Monoclinic YSc2AlInN5 from first principles

This crystal was modelled from YSc2In2N5 (Imm2; itself made from ScN by substitution) by rearranging the Y and In atoms into a pattern of space group C2/m, then replacing 50% of the In by Al in an ordered pattern.

How was it computed?
Structure relaxed by r2SCAN in the program VASP. Also run on that structure: the hybrid HSE06 (VASP). Relaxed separately: PBEsol (VASP).

Computing times, on virtual CPUs of a shared Intel Xeon server
Method | k-points | One run
r2SCAN (VASP) | 4×4×4 | not given
r2SCAN (GPAW) | 4×4×4 | 33 min on 8 CPUs
PBEsol (VASP) | 4×4×4 | not given
SCAN (GPAW) | 4×4×4 | 33 min on 8 CPUs
HSE06 (VASP) | 2×2×2 | not given
One run is the wall time to compute the 20-atom cell from scratch, at fixed geometry with those k-points, plus any analysis of its bands, orbitals and charges, which differs between methods.

Where are the atoms?
Monoclinic, C2/m (No. 12), with a = 5.541 Å, b = 16.138 Å, c = 5.531 Å, β = 108.5°
N 4i (0.279, 0, 0.279), 8j (0.256, 0.2003, 0.255), 8j (0.232, 0.3960, 0.267)
Sc 4g (0, 0.3003, 0), 4h (0, 0.2029, 1/2)
Y 4g (0, 0.1006, 0)
Al 4h (0, 0.4029, 1/2)
In 2c (0, 0, 1/2), 2b (0, 1/2, 0)

Y has 6 N at 2.31 to 2.43 Å; Sc has 6 N at 2.22 to 2.31 Å; Al has 6 N at 2.09 to 2.30 Å.

What is known of its stability?
At 0 K, the machine-learned potential SevenNet-0 finds no imaginary vibration in a supercell of 80 atoms. Its r2SCAN energy of mixing from YSc2In2N5 and YSc2Al2N5 in the C2/m structure is +14 meV/atom.

What does the calculation predict?
Property | r2SCAN | HSE06 | PBEsol
Band gap (eV) | 1.48 | 2.15 | 1.00
Formation energy (eV/atom) | −1.463 | n/a | −1.358
Volume per atom (Å³) | 11.73 | n/a | 11.53
Harmonic-mean hole mass (m_e) | 0.73 | n/a | n/a

In r2SCAN the gap is nearly direct in this ordered cell; the valence edge is mainly N p; the conduction edge is mainly Sc d and Y d.